Relaxed structures: SnGeBi4Se4Te4

One point defect at a time was put into a sheet of SnGeBi4Se4Te4: Te vacancy (site 4 of 4); Se vacancy (site 1 of 4); Sn-on-Bi antisite (site 2 of 4). The perfect cell has 28 atoms. Its lattice was held, and the atoms relaxed.

A neutral Te vacancy (site 4 of 4) in a sheet of SnGeBi4Se4Te4, 28-atom cell, relaxed in PBEsol:
27
Lattice="4.2042 7.292 0 -8.4085 0 0 0 0 24.8363" pbc="T T F"
Te -6.292 3.505 7.134
Te -2.116 3.505 7.134
Te -4.204 0.124 7.216
Te 0 0.091 7.187
Ge -6.323 1.211 8.677
Ge -2.086 1.211 8.677
Sn -4.204 4.842 8.69
Sn 0 4.843 8.654
Se 0 2.391 10.625
Se -2.113 6.086 10.653
Se 2.113 6.086 10.653
Se -4.204 2.423 10.783
Bi 0 7.212 12.244
Bi -1.976 3.695 12.253
Bi 1.976 3.695 12.253
Bi -4.204 7.288 12.254
Te -6.291 1.243 14.249
Te -2.118 1.243 14.249
Te -4.204 4.823 14.234
Bi 0 2.662 16.234
Bi -1.974 5.996 16.274
Bi 1.974 5.996 16.274
Bi -4.204 2.433 16.421
Se 0 0.027 17.489
Se -2.093 3.663 17.872
Se 2.093 3.663 17.872
Se 0 7.276 17.866

A neutral Se vacancy (site 1 of 4) in a sheet of SnGeBi4Se4Te4, 28-atom cell, relaxed in PBEsol:
27
Lattice="4.2042 7.292 0 -8.4085 0 0 0 0 24.8363" pbc="T T F"
Te -6.306 3.533 7.129
Te -4.197 0.136 7.2
Te -0.007 0.136 7.2
Te -2.102 3.635 7.207
Ge -6.306 1.235 8.67
Ge -2.102 1.295 8.668
Sn -4.251 4.899 8.741
Sn 0.047 4.899 8.741
Se -4.208 2.375 10.677
Se 0.004 2.375 10.677
Se -2.102 6.124 10.701
Bi 0.209 7.187 12.115
Bi 3.995 7.187 12.115
Bi -2.102 3.649 12.151
Bi 2.102 3.658 12.219
Te -6.306 1.178 14.076
Te -2.102 1.226 14.245
Te -4.193 4.864 14.25
Te -0.011 4.864 14.25
Bi -4.244 2.407 16.315
Bi 0.04 2.407 16.315
Bi -2.102 6.066 16.388
Bi 2.102 6.08 16.368
Se -2.102 3.633 17.787
Se 2.102 3.65 17.837
Se -4.192 0.01 17.851
Se -0.012 0.01 17.851

A neutral Sn-on-Bi antisite (site 2 of 4) in a sheet of SnGeBi4Se4Te4, 28-atom cell, relaxed in PBEsol:
28
Lattice="4.2042 7.292 0 -8.4085 0 0 0 0 24.8363" pbc="T T F"
Te -6.306 3.514 7.087
Te -2.102 3.517 7.101
Te -4.205 0.11 7.172
Te 0 0.11 7.172
Ge -6.306 1.213 8.625
Sn -4.206 4.849 8.622
Sn 0.002 4.849 8.622
Ge -2.102 1.219 8.668
Se -4.195 2.418 10.621
Se -0.01 2.418 10.621
Se -2.102 6.089 10.637
Se 2.102 6.097 10.637
Bi -4.2 0.009 12.224
Bi -0.005 0.009 12.224
Sn -6.306 3.636 12.158
Bi -2.102 3.632 12.2
Te -2.102 1.228 14.263
Te -6.306 1.251 14.259
Te -4.228 4.846 14.251
Te 0.023 4.846 14.251
Bi -2.102 6.073 16.26
Bi -4.204 2.438 16.41
Bi -0.001 2.438 16.41
Bi 2.102 6.079 16.411
Se -8.403 0.002 17.861
Se -4.21 0.002 17.861
Se -2.102 3.662 17.865
Se 2.102 3.657 17.902
